Crystal record: TiCuAl3 (P3m1)

The starting structure is that of Cu2Al3 (P-3m1), with 1/2 of the Cu replaced by Ti in one ordered arrangement.

The geometry is from PBEsol (VASP, 500 eV cutoff) under symmetry constraints. Values from the machine-learned potential PET-OMat-S follow a separate relaxation.

Computing times, on virtual CPUs of a shared server
Method | k-points | One run
PBEsol (VASP) | 10×10×7 | 61 s on 1 CPU
PET-OMat-S | n/a | under 1 s on 1 CPU
One run is the wall time to compute the 5-atom cell from scratch, at fixed geometry with those k-points, plus any analysis of its bands, orbitals and charges, which differs between methods.

The density of states is a broadened average over interpolated bands, and can be 20% or more from the value at the Fermi level itself.

Formation energy (eV/atom): PBEsol gives −0.128, PET-OMat-S gives −0.139
Volume per atom (Å³): PBEsol gives 16.25, PET-OMat-S gives 16.65
Bulk modulus (GPa): PBEsol gives 101, PET-OMat-S gives 91
Density of states at E_F (states/eV per atom): PBEsol gives 0.61
Shear modulus (GPa): PBEsol gives 49, PET-OMat-S gives 46
Debye temperature from elasticity (K): PBEsol gives 465, PET-OMat-S gives 451
Highest phonon at Γ (cm⁻¹): PBEsol gives 367, PET-OMat-S gives 356

It has no band gap in PBEsol.

At 0 K, PBEsol finds no imaginary vibration at the zone centre.

The crystal is trigonal (P3m1). Its primitive cell in JSON:
{"lattice_angstrom": [[4.1604, 0.0, 0.0], [-2.0802, 3.603, 0.0], [0.0, 0.0, 5.4196]], "species": ["Al", "Al", "Al", "Ti", "Cu"], "fractional": [[0.0, 0.0, 0.0647], [0.3333, 0.6667, 0.3561], [0.6667, 0.3333, 0.6091], [0.3333, 0.6667, 0.8495], [0.6667, 0.3333, 0.1205]]}